Relaxed structures: Mn3FeP4

Biaxial strain was applied to Mn3FeP4 in the (010) plane. Positive strain is tensile. Indices refer to the conventional cell of the ordered crystal (Pm). The atoms and the rest of the lattice relaxed, so that the only stress is the imposed one.

Mn3FeP4 (Pm), spin-polarized, relaxed in PBE:
{"group": "Pm", "cell": {"a": 5.171, "b": 3.136, "c": 5.816, "beta": 90.01}, "sites": [["Fe", "1b", 0.4953, 0.5, 0.3063], ["Mn", "1a", 0.003, 0, 0.8], ["Mn", "1a", 0.5028, 0, 0.702], ["Mn", "1b", 0.9941, 0.5, 0.1926], ["P", "1a", 0.189, 0, 0.4258], ["P", "1a", 0.6884, 0, 0.074], ["P", "1b", 0.3131, 0.5, 0.9342], ["P", "1b", 0.8144, 0.5, 0.5652]]}

Mn3FeP4 (Pm), -0.75% biaxial strain in the (010) plane, spin-polarized, relaxed in PBE:
{"group": "Pm", "cell": {"a": 5.133, "b": 3.163, "c": 5.773, "beta": 90.01}, "sites": [["Fe", "1b", 0.4948, 0.5, 0.3063], ["Mn", "1a", 0.0036, 0, 0.8011], ["Mn", "1a", 0.5035, 0, 0.7009], ["Mn", "1b", 0.9935, 0.5, 0.1925], ["P", "1a", 0.1885, 0, 0.4247], ["P", "1a", 0.6873, 0, 0.0751], ["P", "1b", 0.3137, 0.5, 0.9326], ["P", "1b", 0.8152, 0.5, 0.5668]]}

Mn3FeP4 (Pm), +0.75% biaxial strain in the (010) plane, spin-polarized, relaxed in PBE:
{"group": "Pm", "cell": {"a": 5.21, "b": 3.11, "c": 5.86, "beta": 90.01}, "sites": [["Fe", "1b", 0.4958, 0.5, 0.3061], ["Mn", "1a", 0.0023, 0, 0.7989], ["Mn", "1a", 0.502, 0, 0.7031], ["Mn", "1b", 0.9948, 0.5, 0.1928], ["P", "1a", 0.1897, 0, 0.4267], ["P", "1a", 0.6894, 0, 0.0731], ["P", "1b", 0.3124, 0.5, 0.9358], ["P", "1b", 0.8136, 0.5, 0.5636]]}

Mn3FeP4 (Pm), +1.5% biaxial strain in the (010) plane, spin-polarized, relaxed in PBE:
{"group": "Pm", "cell": {"a": 5.249, "b": 3.065, "c": 5.904, "beta": 90.01}, "sites": [["Fe", "1b", 0.4964, 0.5, 0.3059], ["Mn", "1a", 0.0008, 0, 0.7961], ["Mn", "1a", 0.5012, 0, 0.7051], ["Mn", "1b", 0.996, 0.5, 0.1936], ["P", "1a", 0.1909, 0, 0.4289], ["P", "1a", 0.6897, 0, 0.0718], ["P", "1b", 0.3117, 0.5, 0.938], ["P", "1b", 0.8133, 0.5, 0.5605]]}

Mn3FeP4 (Pm), +1.5% biaxial strain in the (010) plane, other dimensions held, spin-polarized, relaxed in PBE:
{"group": "Pm", "cell": {"a": 5.249, "b": 3.136, "c": 5.904, "beta": 90.01}, "sites": [["Fe", "1b", 0.4965, 0.5, 0.306], ["Mn", "1a", 0.0015, 0, 0.7983], ["Mn", "1a", 0.5012, 0, 0.7039], ["Mn", "1b", 0.9953, 0.5, 0.193], ["P", "1a", 0.1912, 0, 0.4255], ["P", "1a", 0.6911, 0, 0.0741], ["P", "1b", 0.3108, 0.5, 0.9354], ["P", "1b", 0.8124, 0.5, 0.5639]]}
